Relaxed structures: Y4RhNi

Films of Y4RhNi with (001) faces were cut to different thicknesses. Each has the bulk's composition, and bare surfaces. Indices refer to the conventional cell of the ordered crystal (C2/c). The in-plane lattice was held at the bulk's, and all atoms relaxed.

Y4RhNi (C2/c), relaxed in PBEsol:
{"group": "C2/c", "cell": {"a": 8.718, "b": 13.081, "c": 6.205, "beta": 125.72}, "sites": [["Ni", "4e", 0, 0.0035, 0.25], ["Rh", "4e", 0, 0.3622, 0.25], ["Y", "8f", 0.1355, 0.1816, 0.6087], ["Y", "8f", 0.2034, 0.4387, 0.7697]]}

Y4RhNi (C2/c), relaxed in r2SCAN+rVV10:
{"group": "C2/c", "cell": {"a": 8.8, "b": 13.203, "c": 6.296, "beta": 126.23}, "sites": [["Ni", "4e", 0, 0.0035, 0.25], ["Rh", "4e", 0, 0.3633, 0.25], ["Y", "8f", 0.1363, 0.1816, 0.6099], ["Y", "8f", 0.2038, 0.4381, 0.7697]]}

The (001) surface of Y4RhNi (C2/c), 5.0 Å film, relaxed in r2SCAN:
12
Lattice="7.9779 -0.0006 0 -3.0715 7.3629 0 0 0 16.9422" pbc="T T F"
Y 3.044 4.028 6.588
Y 6.647 2.143 7.096
Y -2.441 6.714 7.111
Rh 2.634 6.762 7.385
Ni 1.226 2.303 7.723
Y 3.547 1.125 8.339
Y 0.531 4.994 8.603
Ni 2.852 3.816 9.219
Rh -1.629 6.719 9.558
Y 5.409 3.975 9.846
Y 3.447 6.767 9.831
Y 1.033 2.091 10.354

The (001) surface of Y4RhNi (C2/c), 5.0 Å film, relaxed in PBEsol:
12
Lattice="7.8598 0.0001 0 -3.0254 7.2542 0 0 0 16.9422" pbc="T T F"
Y 3.085 3.964 6.633
Y 6.513 2.112 7.114
Y -2.384 6.657 7.13
Rh 2.595 6.66 7.363
Ni 1.209 2.267 7.717
Y 3.509 1.112 8.428
Y 0.508 4.917 8.514
Ni 2.809 3.762 9.225
Rh -1.603 6.623 9.579
Y 5.365 3.917 9.828
Y 3.376 6.626 9.812
Y 0.933 2.065 10.31

The (001) surface of Y4RhNi (C2/c), 5.0 Å film, relaxed in r2SCAN+rVV10:
12
Lattice="7.9335 0.0001 0 -3.0537 7.3222 0 0 0 16.9422" pbc="T T F"
Y 2.944 3.974 6.532
Y 6.614 2.137 7.082
Y -2.45 6.621 7.099
Rh 2.614 6.685 7.406
Ni 1.2 2.253 7.765
Y 3.533 1.115 8.304
Y 0.523 4.971 8.638
Ni 2.855 3.832 9.177
Rh -1.613 6.722 9.536
Y 3.451 6.787 9.844
Y 5.375 3.948 9.86
Y 1.112 2.111 10.41

The (001) surface of Y4RhNi (C2/c), 7.6 Å film, relaxed in r2SCAN:
18
Lattice="7.9779 -0.0006 0 -3.0715 7.3629 0 0 0 19.461" pbc="T T F"
Y 3.395 4.043 6.895
Rh 2.904 6.771 6.912
Y -2.239 7.028 7
Y 6.478 2.083 7.071
Ni 1.284 2.429 7.602
Y 0.451 4.991 8.04
Y 3.544 1.168 9.089
Y 3.436 6.513 9.438
Ni 2.523 3.841 9.731
Rh -1.432 6.476 9.731
Y 0.408 1.969 10.023
Y 5.383 3.927 10.372
Y 0.664 5.311 11.421
Ni 3.349 5.528 11.859
Y 5.668 0.867 12.39
Rh -0.035 2.362 12.55
Y -2.251 7.009 12.461
Y 2.672 2.958 12.566

The (001) surface of Y4RhNi (C2/c), 7.6 Å film, relaxed in PBEsol:
18
Lattice="7.8598 0.0001 0 -3.0254 7.2542 0 0 0 19.461" pbc="T T F"
Y 3.406 4.014 6.963
Rh 2.802 6.704 6.994
Y -2.215 6.937 7.045
Y 6.392 2.104 7.125
Ni 1.314 2.41 7.603
Y 0.466 4.95 8.045
Y 3.525 1.136 9.076
Y 3.388 6.425 9.484
Ni 2.5 3.776 9.731
Rh -1.414 6.383 9.731
Y 0.396 1.936 9.977
Y 5.33 3.845 10.385
Y 0.633 5.201 11.416
Ni 3.304 5.395 11.858
Y 5.54 0.827 12.336
Y -2.233 6.91 12.416
Rh -0.087 2.369 12.467
Y 2.628 2.847 12.498

The (001) surface of Y4RhNi (C2/c), 7.6 Å film, relaxed in r2SCAN+rVV10:
18
Lattice="7.9335 0.0001 0 -3.0537 7.3222 0 0 0 19.461" pbc="T T F"
Y 3.377 4.029 6.867
Rh 2.863 6.749 6.921
Y -2.217 6.996 6.989
Y 6.449 2.094 7.076
Ni 1.292 2.42 7.611
Y 0.453 4.97 8.042
Y 3.541 1.16 9.076
Y 3.43 6.473 9.434
Ni 2.515 3.817 9.731
Rh -1.429 6.444 9.731
Y 0.416 1.95 10.027
Y 5.361 3.892 10.385
Y 0.656 5.276 11.419
Ni 3.333 5.483 11.85
Y 5.619 0.849 12.385
Rh -0.057 2.366 12.54
Y -2.241 6.96 12.472
Y 2.65 2.939 12.594

The (001) surface of Y4RhNi (C2/c), 10.1 Å film, relaxed in r2SCAN:
24
Lattice="7.9779 -0.0006 0 -3.0715 7.3629 0 0 0 21.9798" pbc="T T F"
Y 6.696 2.522 6.665
Y 3.258 4.506 6.777
Y -2.425 7.042 7.434
Ni 1.352 2.783 7.476
Rh 2.917 7.274 7.572
Y 3.69 1.481 8.305
Y 0.536 5.297 8.346
Ni 2.631 4.053 9.635
Y 0.344 2.039 9.727
Rh -0.916 6.963 9.872
Y 5.436 4.368 9.988
Y 2.908 6.893 10.273
Y 3.209 2.285 11.707
Y 0.68 4.81 11.992
Rh 7.032 2.215 12.108
Ni 3.485 5.125 12.345
Y -2.206 7.14 12.253
Y 5.58 3.881 13.634
Y 5.497 0.334 13.675
Rh 3.199 1.904 14.407
Y 0.563 2.136 14.546
Ni 4.764 6.395 14.504
Y 2.858 4.672 15.203
Y -0.58 6.656 15.315

The (001) surface of Y4RhNi (C2/c), 10.1 Å film, relaxed in PBEsol:
24
Lattice="7.8598 0.0001 0 -3.0254 7.2542 0 0 0 21.9798" pbc="T T F"
Y 6.638 2.476 6.709
Y 3.311 4.433 6.847
Ni 1.381 2.71 7.482
Y -2.293 6.961 7.48
Rh 2.94 7.15 7.598
Y 0.567 5.213 8.337
Y 3.7 1.474 8.378
Y 0.364 2.008 9.736
Ni 2.619 3.995 9.655
Rh -0.804 6.851 9.943
Y 5.399 4.297 10.019
Y 2.869 6.791 10.279
Y 3.158 2.252 11.701
Rh 6.831 2.192 12.036
Y 0.627 4.746 11.961
Y -2.197 7.035 12.244
Ni 3.407 5.048 12.325
Y 5.352 0.315 13.602
Y 5.459 3.83 13.642
Rh 3.087 1.893 14.382
Y 0.46 2.082 14.5
Ni 4.646 6.333 14.498
Y 2.716 4.61 15.133
Y -0.611 6.567 15.271

The (001) surface of Y4RhNi (C2/c), 10.1 Å film, relaxed in r2SCAN+rVV10:
24
Lattice="7.9335 0.0001 0 -3.0537 7.3222 0 0 0 21.9798" pbc="T T F"
Y 6.709 2.526 6.646
Y 3.275 4.496 6.769
Y -2.359 7.009 7.444
Ni 1.393 2.778 7.504
Rh 2.955 7.252 7.597
Y 3.722 1.488 8.317
Y 0.559 5.275 8.352
Ni 2.626 4.031 9.643
Y 0.333 2.014 9.72
Rh -0.847 6.931 9.915
Y 5.422 4.351 9.996
Y 2.888 6.862 10.299
Y 3.195 2.266 11.681
Y 0.661 4.776 11.984
Rh 6.93 2.197 12.065
Ni 3.457 5.097 12.337
Y -2.184 7.114 12.259
Y 5.524 3.852 13.628
Y 5.415 0.317 13.663
Rh 3.128 1.876 14.383
Y 0.509 2.119 14.536
Ni 4.69 6.35 14.476
Y 2.808 4.632 15.21
Y -0.626 6.601 15.334
